Relaxed structures: ZrO2

In ZrO2, one Zr atom in 16 was replaced by Ti, V or Sb. All runs used one cell of 48 atoms, in which the atoms and the lattice relaxed.

Ti substituting for Zr in ZrO2 (Pca21), 1 in 16, relaxed in HSE06:
48
Lattice="5.3185 5.0669 5.1254 -5.3067 5.0121 -5.0833 -5.2441 5.0545 5.0605" pbc="T T T"
Zr -2.764 6.186 -2.509
O -4.08 4.845 -1.254
O -1.433 5.11 -1.22
O -3.363 7.239 -0.78
O -6 7.867 -0.729
Zr -5.098 6.209 -0.014
Zr -7.77 8.865 0.036
Zr -2.487 8.891 0.028
Zr -2.489 3.818 0.054
O -1.101 10.32 1.181
O -3.818 4.865 1.309
O -1.188 5.24 1.32
O -9.062 9.94 1.282
O -3.811 9.913 1.307
O -6.433 10.224 1.309
O 0.739 2.191 1.765
O -1.903 2.88 1.839
O -4.514 7.247 1.766
O 0.757 7.28 1.785
O -7.158 7.878 1.824
O -1.899 7.932 1.842
Zr -0.127 8.964 2.515
Zr -2.772 11.272 2.544
Zr -0.154 3.886 2.582
Zr -2.8 6.239 2.586
Zr 2.479 6.218 2.59
Zr -5.387 8.877 2.558
O 3.711 5.08 3.741
O -4.037 9.902 3.839
O -1.391 10.284 3.786
O 1.131 4.927 3.859
O -4.183 4.994 3.882
O -1.485 5.201 3.851
O -0.687 7.908 4.31
O -3.324 12.302 4.337
O -5.985 12.874 4.334
O -3.333 7.249 4.392
O 1.971 7.246 4.394
O -5.907 7.723 4.401
Zr 0.171 6.283 5.137
Zr -2.407 8.93 5.092
Zr -5.066 11.264 5.103
Ti -4.946 6.36 5.18
O -1.147 10.279 6.338
O -3.792 9.912 6.381
O -1.836 7.875 6.836
O 0.783 7.283 6.903
Zr -0.123 8.969 7.692

Ti substituting for Zr in ZrO2 (Pca21), 1 in 16, relaxed in PBEsol:
48
Lattice="5.2614 5.0437 5.0769 -5.257 5.0161 -5.0541 -5.2384 5.0391 5.0576" pbc="T T T"
Zr -2.779 6.183 -2.532
O -4.032 4.822 -1.248
O -1.402 5.147 -1.234
O -3.332 7.207 -0.749
O -5.949 7.887 -0.7
Zr -2.465 3.833 0.028
Zr -5.074 6.197 -0.014
Zr -7.727 8.885 0.012
Zr -2.453 8.905 -0.007
O -1.154 10.314 1.209
O -3.825 4.838 1.299
O -1.207 5.233 1.296
O -9.075 9.887 1.278
O -3.83 9.869 1.288
O -6.447 10.242 1.294
O 0.687 2.146 1.747
O -4.533 7.201 1.802
O 0.711 7.215 1.815
O -7.16 7.9 1.844
O -1.928 7.934 1.841
O -1.931 2.894 1.856
Zr -0.154 3.853 2.532
Zr 2.47 6.198 2.542
Zr -5.386 8.876 2.532
Zr -0.149 8.931 2.495
Zr -2.776 11.238 2.52
Zr -2.792 6.222 2.557
O 1.196 4.861 3.815
O -1.427 5.218 3.819
O 3.813 5.197 3.782
O -4.017 9.857 3.818
O -1.39 10.268 3.785
O -4.101 4.925 3.86
O -0.702 7.9 4.328
O -3.316 12.244 4.347
O -3.343 7.184 4.401
O 1.944 7.2 4.376
O -5.895 7.759 4.41
O -5.954 12.899 4.354
Zr 0.162 6.228 5.069
Ti -5.01 6.275 5.093
Zr -2.437 8.897 5.058
Zr -5.067 11.231 5.07
O -3.823 9.872 6.346
O -1.2 10.266 6.323
O 0.712 7.22 6.888
O -1.905 7.903 6.872
Zr -0.152 8.932 7.623

Ti substituting for Zr in ZrO2 (Pca21), 1 in 16, relaxed in r2SCAN:
48
Lattice="5.3224 5.0777 5.1282 -5.3124 5.0312 -5.0924 -5.2648 5.0672 5.0789" pbc="T T T"
Zr -2.774 6.208 -2.525
O -4.084 4.853 -1.255
O -1.432 5.14 -1.228
O -3.366 7.255 -0.772
O -6.008 7.901 -0.722
Zr -2.496 3.836 0.046
Zr -5.116 6.227 -0.016
Zr -7.793 8.905 0.026
Zr -2.491 8.928 0.014
O -1.118 10.357 1.191
O -3.833 4.873 1.313
O -1.196 5.258 1.317
O -3.829 9.934 1.305
O -9.098 9.956 1.29
O -6.46 10.266 1.309
O 0.726 2.184 1.767
O -4.54 7.258 1.785
O 0.743 7.285 1.802
O -7.19 7.913 1.838
O -1.917 7.962 1.85
O -1.921 2.895 1.853
Zr -0.131 8.985 2.516
Zr -2.783 11.303 2.544
Zr -0.152 3.89 2.574
Zr 2.489 6.235 2.581
Zr -2.806 6.259 2.586
Zr -5.407 8.907 2.558
O 3.753 5.133 3.764
O -4.05 9.921 3.846
O -1.399 10.318 3.797
O 1.152 4.921 3.86
O -4.176 4.987 3.895
O -1.474 5.228 3.856
O -0.693 7.934 4.331
O -3.347 7.255 4.412
O 1.972 7.257 4.406
O -5.93 7.759 4.421
O -3.335 12.327 4.358
O -6.001 12.926 4.357
Zr 0.165 6.287 5.133
Zr -2.429 8.952 5.097
Zr -5.091 11.292 5.111
Ti -4.989 6.356 5.178
O -3.814 9.932 6.394
O -1.166 10.313 6.355
O 0.761 7.29 6.925
O -1.867 7.911 6.872
Zr -0.13 8.99 7.699

V substituting for Zr in ZrO2 (Pca21), 1 in 16, spin-polarized, relaxed in HSE06:
48
Lattice="5.3312 5.0697 5.1385 -5.3132 4.9971 -5.0848 -5.2429 5.051 5.0656" pbc="T T T"
Zr -2.77 6.185 -2.501
O -4.085 4.833 -1.254
O -1.427 5.048 -1.215
O -3.356 7.22 -0.758
O -6.003 7.866 -0.7
Zr -5.101 6.203 -0.015
Zr -7.79 8.844 0.043
Zr -2.483 8.879 0.045
Zr -2.52 3.822 0.078
O -1.113 10.306 1.178
O -3.823 4.864 1.314
O -1.188 5.239 1.324
O -3.827 9.896 1.308
O -9.068 9.953 1.276
O -6.438 10.221 1.31
O 0.748 2.194 1.828
O -1.906 2.886 1.848
O -4.515 7.239 1.784
O 0.771 7.295 1.77
O -7.155 7.875 1.844
O -1.897 7.926 1.863
Zr -5.379 8.89 2.526
Zr -0.126 8.983 2.503
Zr -2.755 11.254 2.535
Zr -0.152 3.88 2.596
Zr -2.798 6.231 2.596
Zr 2.476 6.217 2.596
O 3.67 5.027 3.711
O -4.029 9.868 3.842
O -1.379 10.289 3.796
O 1.11 4.949 3.863
O -4.202 5.003 3.889
O -1.503 5.191 3.859
O -0.676 7.912 4.304
O -3.314 12.284 4.338
O -5.986 12.835 4.339
O -3.298 7.224 4.44
O 2.001 7.245 4.409
O -5.863 7.613 4.456
Zr 0.168 6.299 5.144
Zr -2.385 8.935 5.107
Zr -5.053 11.242 5.113
V -4.876 6.404 5.181
O -1.136 10.278 6.345
O -3.784 9.907 6.388
O -1.811 7.866 6.836
O 0.804 7.29 6.903
Zr -0.116 8.967 7.718

V substituting for Zr in ZrO2 (Pca21), 1 in 16, spin-polarized, relaxed in PBEsol:
48
Lattice="5.3064 5.0629 5.1167 -5.2849 4.988 -5.0647 -5.2293 5.0404 5.0591" pbc="T T T"
Zr -2.755 6.17 -2.503
O -4.043 4.799 -1.25
O -1.394 5.069 -1.211
O -3.329 7.187 -0.739
O -5.967 7.872 -0.675
O -0.626 2.593 -0.593
Zr -5.078 6.182 -0.026
Zr -7.76 8.843 0.027
Zr -2.47 8.881 0.024
Zr -2.498 3.815 0.059
O -1.132 10.308 1.179
O -3.826 4.835 1.31
O -1.202 5.242 1.318
O -9.06 9.922 1.279
O -3.834 9.86 1.304
O -6.436 10.216 1.309
O 0.731 2.173 1.826
O -4.522 7.198 1.802
O 0.744 7.257 1.787
O -1.916 2.897 1.865
O -7.154 7.885 1.862
O -1.912 7.936 1.876
Zr -5.367 8.873 2.515
Zr -0.131 8.968 2.485
Zr -2.747 11.225 2.514
Zr -0.152 3.876 2.574
Zr -2.788 6.216 2.571
Zr 2.47 6.203 2.567
O 3.703 5.068 3.714
O -1.46 5.212 3.849
O -3.996 9.828 3.833
O -1.353 10.291 3.789
O 1.143 4.908 3.852
O -4.146 4.965 3.888
O -0.666 7.918 4.31
O -3.291 12.239 4.348
O -3.282 7.188 4.446
O 1.996 7.208 4.412
O -5.957 12.839 4.354
Zr 0.164 6.272 5.11
Zr -2.379 8.927 5.081
Zr -5.038 11.215 5.087
V -4.862 6.382 5.167
O -1.158 10.278 6.33
O -3.794 9.872 6.373
O -1.828 7.878 6.842
O 0.772 7.25 6.905
Zr -0.121 8.956 7.683

V substituting for Zr in ZrO2 (Pca21), 1 in 16, spin-polarized, relaxed in r2SCAN:
48
Lattice="5.3442 5.0848 5.1482 -5.3249 5.0124 -5.0961 -5.262 5.0648 5.083" pbc="T T T"
Zr -2.773 6.204 -2.511
O -4.09 4.837 -1.257
O -1.424 5.075 -1.219
O -3.359 7.234 -0.752
O -6.015 7.897 -0.691
Zr -5.118 6.218 -0.02
Zr -7.816 8.876 0.037
Zr -2.492 8.913 0.036
Zr -2.525 3.833 0.07
O -1.12 10.343 1.178
O -3.836 4.871 1.318
O -1.194 5.26 1.326
O -3.842 9.919 1.311
O -9.101 9.978 1.283
O -6.462 10.256 1.315
O 0.743 2.193 1.839
O -4.539 7.25 1.799
O 0.764 7.309 1.783
O -1.919 2.9 1.862
O -7.188 7.907 1.86
O -1.912 7.958 1.875
Zr -5.397 8.915 2.531
Zr -0.126 9.009 2.504
Zr -2.763 11.286 2.536
Zr -0.15 3.891 2.597
Zr 2.486 6.236 2.594
Zr -2.804 6.251 2.596
O 3.695 5.06 3.724
O -1.38 10.327 3.804
O -4.204 5.004 3.904
O 1.123 4.95 3.873
O -1.499 5.217 3.87
O -4.039 9.887 3.853
O -0.676 7.941 4.322
O 2.008 7.256 4.428
O -3.32 12.311 4.359
O -6.002 12.881 4.361
O -3.308 7.238 4.459
O -5.889 7.648 4.477
Zr 0.163 6.311 5.15
Zr -2.398 8.963 5.115
Zr -5.074 11.271 5.122
V -4.898 6.415 5.196
O -3.801 9.929 6.407
O -1.146 10.314 6.361
O 0.792 7.302 6.93
O -1.829 7.897 6.864
Zr -0.117 8.995 7.734

Sb substituting for Zr in ZrO2 (Pca21), 1 in 16, spin-polarized, relaxed in HSE06:
48
Lattice="5.2941 5.077 5.1136 -5.297 5.0514 -5.0852 -5.2814 5.08 5.0974" pbc="T T T"
Zr -2.762 6.233 -2.504
O -4.081 4.88 -1.271
O -1.433 5.217 -1.246
O -3.368 7.263 -0.74
O -6.011 7.937 -0.715
Zr -2.5 3.869 0.025
Zr -5.123 6.244 -0.007
Zr -7.771 8.932 0.013
Zr -2.503 8.94 0.024
O -3.859 4.909 1.262
O -1.222 5.266 1.302
O -9.117 9.993 1.295
O -3.858 9.959 1.303
O -6.483 10.294 1.304
O -1.225 10.321 1.289
O 0.72 2.221 1.84
O -1.93 2.891 1.838
O -4.569 7.266 1.822
O 0.711 7.276 1.821
O -7.212 7.937 1.849
O -1.934 7.946 1.849
Zr -0.185 3.933 2.584
Zr -2.815 6.235 2.552
Zr 2.469 6.246 2.571
Zr -5.436 8.943 2.558
Zr -0.169 8.946 2.564
Zr -2.816 11.326 2.571
O 3.735 5.119 3.75
O -4.015 4.824 3.793
O -1.437 5.266 3.846
O -4.065 9.956 3.842
O -1.42 10.328 3.831
O 1.154 4.923 3.855
O -3.345 7.266 4.399
O 1.943 7.267 4.391
O -5.979 7.991 4.427
O -0.713 7.955 4.364
O -3.339 12.305 4.412
O -6.008 12.975 4.383
Zr 0.157 6.281 5.131
Zr -2.452 8.99 5.119
Zr -5.11 11.322 5.117
Sb -5.032 6.367 5.212
O -3.852 9.959 6.4
O -1.202 10.323 6.365
O 0.728 7.289 6.933
O -1.905 7.919 6.88
Zr -0.168 8.98 7.688

Sb substituting for Zr in ZrO2 (Pca21), 1 in 16, spin-polarized, relaxed in PBEsol:
48
Lattice="5.2755 5.067 5.0949 -5.2788 5.0505 -5.0753 -5.2688 5.0704 5.0846" pbc="T T T"
Zr -2.764 6.226 -2.518
O -4.053 4.859 -1.263
O -1.412 5.23 -1.252
O -3.342 7.231 -0.718
O -5.979 7.946 -0.705
Zr -2.492 3.874 0.007
Zr -5.108 6.235 -0.019
Zr -7.742 8.931 -0.002
Zr -2.49 8.935 0.004
O -3.869 4.88 1.267
O -1.237 5.269 1.287
O -9.111 9.946 1.298
O -3.864 9.932 1.289
O -6.485 10.302 1.29
O -1.247 10.309 1.288
O -1.932 2.895 1.837
O -4.571 7.24 1.827
O 0.694 7.239 1.833
O -7.205 7.943 1.847
O -1.939 7.95 1.849
O 0.712 2.199 1.861
Zr -2.81 6.228 2.53
Zr 2.464 6.233 2.544
Zr -5.425 8.941 2.532
Zr -0.168 8.933 2.546
Zr -2.811 11.306 2.547
Zr -0.184 3.924 2.554
O -4.004 4.821 3.792
O 1.184 4.888 3.835
O 3.772 5.163 3.764
O -1.414 5.271 3.828
O -4.041 9.934 3.823
O -1.403 10.328 3.82
O -3.319 7.247 4.383
O 1.944 7.238 4.384
O -5.96 8.005 4.412
O -0.702 7.957 4.369
O -3.325 12.282 4.403
O -5.982 12.983 4.38
Zr 0.161 6.259 5.094
Zr -2.453 8.979 5.087
Zr -5.1 11.303 5.085
Sb -5.046 6.328 5.165
O -3.861 9.929 6.373
O -1.221 10.324 6.351
O 0.709 7.255 6.923
O -1.919 7.931 6.883
Zr -0.173 8.965 7.642

Sb substituting for Zr in ZrO2 (Pca21), 1 in 16, spin-polarized, relaxed in r2SCAN:
48
Lattice="5.3113 5.0923 5.1272 -5.3143 5.0665 -5.0985 -5.2998 5.0954 5.1121" pbc="T T T"
Zr -2.769 6.25 -2.518
O -4.09 4.886 -1.278
O -1.433 5.24 -1.252
O -3.373 7.277 -0.736
O -6.024 7.967 -0.709
Zr -2.511 3.882 0.019
Zr -5.142 6.26 -0.015
Zr -7.796 8.96 0.008
Zr -2.515 8.969 0.019
O -3.878 4.916 1.264
O -1.231 5.29 1.304
O -9.154 10.017 1.295
O -3.875 9.984 1.305
O -6.509 10.33 1.307
O -1.235 10.359 1.29
O -4.591 7.281 1.835
O 0.706 7.29 1.836
O 0.716 2.22 1.851
O -1.943 2.907 1.852
O -7.243 7.969 1.866
O -1.948 7.978 1.864
Zr -0.184 3.946 2.583
Zr -2.824 6.253 2.554
Zr 2.479 6.263 2.572
Zr -5.452 8.971 2.561
Zr -0.169 8.973 2.565
Zr -2.824 11.359 2.573
O -4.024 4.831 3.801
O 3.749 5.14 3.759
O -1.421 10.366 3.839
O 1.161 4.929 3.864
O -1.437 5.29 3.855
O -4.075 9.98 3.85
O -3.35 7.281 4.419
O 1.957 7.28 4.413
O -0.71 7.985 4.384
O -3.344 12.335 4.436
O -6.022 13.022 4.407
O -5.991 8.028 4.454
Zr 0.155 6.297 5.139
Zr -2.463 9.019 5.126
Zr -5.13 11.355 5.125
Sb -5.052 6.384 5.223
O -3.87 9.981 6.416
O -1.212 10.363 6.38
O -1.919 7.949 6.906
O 0.722 7.305 6.962
Zr -0.167 9.01 7.703
